Tetragonal SrPbBi2 from first principles

This crystal was derived from SrGaBi2 (P4/mmm) by replacing Ga by Pb.

Method
Structure relaxed by r2SCAN in our DFT code. Relaxed separately: the hybrid HSE06 (our DFT code), PBEsol (VASP) and r2SCAN+SOC (our DFT code).

Computing times, on virtual CPUs of a shared AMD EPYC server
Method | k-points | One run
r2SCAN (our DFT code) | 8×8×7 | 28 s on 1 CPU
r2SCAN (VASP) | 8×8×7 | not given
PBEsol (VASP) | 8×8×7 | not given
r2SCAN+SOC (our DFT code) | 8×8×7 | 83 s on 1 CPU
TM (VASP) | 8×8×7 | not given
HSE06 (our DFT code) | 7×7×6 | 36 s on 4 CPUs
One run is the wall time to compute the 4-atom cell from scratch, at fixed geometry with those k-points, plus any analysis of its bands, orbitals and charges, which differs between methods.

A machine-learned potential finds that this structure, once disturbed, distorts and gains at least 8 meV per atom. The Fermi velocity is from interpolated bands, which at times puts it 10 to 20% too low. HSE06 tends to make a metal's bands too wide and its moments too large, so a GGA is often nearer to measurement. The density of states is a broadened average over interpolated bands, and can be 20% or more from the value at the Fermi level itself.

Structure
The crystal is tetragonal (P4/mmm). Its primitive cell in POSCAR format:
SrPbBi2
1.0
5.1996 0 0
0 5.1996 0
0 0 4.7723
Pb Sr Bi
1 1 2
Direct
0.5 0.5 0
0 0 0
0 0.5 0.5
0.5 0 0.5

Properties
Property | r2SCAN | HSE06 | PBEsol | r2SCAN+SOC
Formation energy (eV/atom) | −0.489 | −0.455 | −0.472 | −0.511
Volume per atom (Å³) | 32.26 | 32.01 | 30.95 | 32.56
Bulk modulus (GPa) | n/a | 42 | 44 | n/a
Density of states at E_F (states/eV per atom) | 0.53 | 0.52 | 0.59 | 0.49
Highest phonon at Γ (cm⁻¹) | n/a | 121 | 124 | n/a
Mean Fermi velocity (10⁵ m/s) | 7.4 | 7.5 | 6.9 | 6.4

It has no band gap in r2SCAN, and the states at the Fermi level are mainly Bi p and Pb p. It has none in HSE06 either.

Stability
At 0 K, PBEsol finds no imaginary vibration at the zone centre.